Trigonal In3Al2As4Sb from first principles

The starting structure is that of InAs (F-43m), with 2/5 of the In replaced by Al and 1/5 of the As replaced by Sb in one ordered arrangement.

How was it computed?
VASP relaxed the cell in PBE, with PBE PAW potentials (Al, As, In_d, Sb), a 450 eV cutoff, Gaussian smearing of 0.02 eV. A copy was also relaxed with the machine-learned potential PET-OMat-S.

Computing times, on virtual CPUs of a shared server
Method | k-points | One run
PBE (VASP) | 7×7×7 | 5.3 min on 1 CPU
PET-OMat-S | n/a | under 1 s on 1 CPU
One run is the wall time to compute the 10-atom cell from scratch, at fixed geometry with those k-points, plus any analysis of its bands, orbitals and charges, which differs between methods.

Where are the atoms?
The crystal is trigonal (R3m). Its primitive cell in extended XYZ format, in Å:
10
Lattice="-4.3032 0 0 2.1516 -3.7267 0 2.1516 1.2422 17.6879" pbc="T T T"
Al 0 0 13.409
Al -2.152 -1.242 6.138
As 0 0 0.059
As 2.152 -1.242 14.119
As 0 -2.484 6.849
As -2.152 -1.242 3.662
In 2.152 -1.242 16.812
In 0 -2.484 9.518
In 0 0 2.727
Sb 0 0 10.724

What does the calculation predict?
Property | Method and value
Formation energy (eV/atom) | PBE gives −0.246, PET-OMat-S gives −0.240
Volume per atom (Å³) | PBE gives 28.37, PET-OMat-S gives 28.34
Bulk modulus (GPa) | PBE gives 51, PET-OMat-S gives 50
Shear modulus (GPa) | PBE gives 18, PET-OMat-S gives 26
Highest TO phonon at Γ (cm⁻¹) | PBE gives 338, PET-OMat-S gives 341

It has no band gap in PBE.

What is known of its stability?
At 0 K, PBE finds no imaginary vibration at the zone centre.